Relaxed structures: Sn2PtS2Se4

In Sn2PtS2Se4, every Sn atom was replaced by Ti, V, Zr or Hf. Each began in the structure of Sn2PtS2Se4, and the atoms and the lattice relaxed within its symmetry.

Sn2PtS2Se4 (P3m1), relaxed in rVV10:
{"group": "P3m1", "cell": {"a": 3.83, "c": 16.994}, "sites": [["Pt", "1a", 0, 0, 0.6674], ["S", "1b", "1/3", "2/3", 0.4393], ["S", "1b", "1/3", "2/3", 0.7361], ["Se", "1b", "1/3", "2/3", 0.0829], ["Se", "1c", "2/3", "1/3", 0.2557], ["Se", "1c", "2/3", "1/3", 0.5917], ["Se", "1c", "2/3", "1/3", 0.8895], ["Sn", "1a", 0, 0, 0.3516], ["Sn", "1a", 0, 0, 0.9858]]}

Ti2PtS2Se4 (P3m1), relaxed in rVV10:
{"group": "P3m1", "cell": {"a": 3.608, "c": 17.213}, "sites": [["Pt", "1a", 0, 0, 0.6699], ["S", "1b", "1/3", "2/3", 0.4217], ["S", "1b", "1/3", "2/3", 0.7435], ["Se", "1b", "1/3", "2/3", 0.0822], ["Se", "1c", "2/3", "1/3", 0.2535], ["Se", "1c", "2/3", "1/3", 0.5875], ["Se", "1c", "2/3", "1/3", 0.9035], ["Ti", "1a", 0, 0, 0.3454], ["Ti", "1a", 0, 0, 0.9928]]}

Ti2PtS2Se4 (P3m1), relaxed in r2SCAN+rVV10:
{"group": "P3m1", "cell": {"a": 3.553, "c": 17.416}, "sites": [["Pt", "1a", 0, 0, 0.6693], ["S", "1b", "1/3", "2/3", 0.4201], ["S", "1b", "1/3", "2/3", 0.7407], ["Se", "1b", "1/3", "2/3", 0.0804], ["Se", "1c", "2/3", "1/3", 0.2556], ["Se", "1c", "2/3", "1/3", 0.59], ["Se", "1c", "2/3", "1/3", 0.906], ["Ti", "1a", 0, 0, 0.3449], ["Ti", "1a", 0, 0, 0.993]]}

V2PtS2Se4 (P3m1), spin-polarized, relaxed in r2SCAN+rVV10:
{"group": "P3m1", "cell": {"a": 3.489, "c": 17.105}, "sites": [["Pt", "1a", 0, 0, 0.6698], ["S", "1b", "1/3", "2/3", 0.4183], ["S", "1b", "1/3", "2/3", 0.7443], ["Se", "1b", "1/3", "2/3", 0.082], ["Se", "1c", "2/3", "1/3", 0.2534], ["Se", "1c", "2/3", "1/3", 0.5865], ["Se", "1c", "2/3", "1/3", 0.9073], ["V", "1a", 0, 0, 0.3438], ["V", "1a", 0, 0, 0.9946]]}

Zr2PtS2Se4 (P3m1), relaxed in rVV10:
{"group": "P3m1", "cell": {"a": 3.756, "c": 17.432}, "sites": [["Pt", "1a", 0, 0, 0.6695], ["S", "1b", "1/3", "2/3", 0.4293], ["S", "1b", "1/3", "2/3", 0.7383], ["Se", "1b", "1/3", "2/3", 0.0828], ["Se", "1c", "2/3", "1/3", 0.2534], ["Se", "1c", "2/3", "1/3", 0.5934], ["Se", "1c", "2/3", "1/3", 0.896], ["Zr", "1a", 0, 0, 0.3481], ["Zr", "1a", 0, 0, 0.9892]]}

Hf2PtS2Se4 (P3m1), relaxed in rVV10:
{"group": "P3m1", "cell": {"a": 3.738, "c": 17.538}, "sites": [["Hf", "1a", 0, 0, 0.3473], ["Hf", "1a", 0, 0, 0.9897], ["Pt", "1a", 0, 0, 0.6696], ["S", "1b", "1/3", "2/3", 0.4274], ["S", "1b", "1/3", "2/3", 0.7385], ["Se", "1b", "1/3", "2/3", 0.0818], ["Se", "1c", "2/3", "1/3", 0.2542], ["Se", "1c", "2/3", "1/3", 0.5934], ["Se", "1c", "2/3", "1/3", 0.898]]}

Hf2PtS2Se4 (P3m1), relaxed in r2SCAN+rVV10:
{"group": "P3m1", "cell": {"a": 3.684, "c": 17.611}, "sites": [["Hf", "1a", 0, 0, 0.3466], ["Hf", "1a", 0, 0, 0.9899], ["Pt", "1a", 0, 0, 0.6696], ["S", "1b", "1/3", "2/3", 0.4259], ["S", "1b", "1/3", "2/3", 0.7367], ["Se", "1b", "1/3", "2/3", 0.0802], ["Se", "1c", "2/3", "1/3", 0.2554], ["Se", "1c", "2/3", "1/3", 0.5958], ["Se", "1c", "2/3", "1/3", 0.8999]]}

Ti2PtS2Se4 (P3m1), held on the lattice of Sn2PtS2Se4, relaxed in rVV10:
{"group": "P3m1", "cell": {"a": 3.83, "c": 16.995}, "sites": [["Pt", "1a", 0, 0, 0.6698], ["S", "1b", "1/3", "2/3", 0.4184], ["S", "1b", "1/3", "2/3", 0.7389], ["Se", "1b", "1/3", "2/3", 0.0765], ["Se", "1c", "2/3", "1/3", 0.2586], ["Se", "1c", "2/3", "1/3", 0.5936], ["Se", "1c", "2/3", "1/3", 0.9056], ["Ti", "1a", 0, 0, 0.3475], ["Ti", "1a", 0, 0, 0.9911]]}

Ti2PtS2Se4 (P3m1), held on the lattice of Sn2PtS2Se4, relaxed in r2SCAN+rVV10:
{"group": "P3m1", "cell": {"a": 3.731, "c": 17.55}, "sites": [["Pt", "1a", 0, 0, 0.67], ["S", "1b", "1/3", "2/3", 0.4163], ["S", "1b", "1/3", "2/3", 0.7364], ["Se", "1b", "1/3", "2/3", 0.0738], ["Se", "1c", "2/3", "1/3", 0.261], ["Se", "1c", "2/3", "1/3", 0.5969], ["Se", "1c", "2/3", "1/3", 0.9084], ["Ti", "1a", 0, 0, 0.3464], ["Ti", "1a", 0, 0, 0.9909]]}
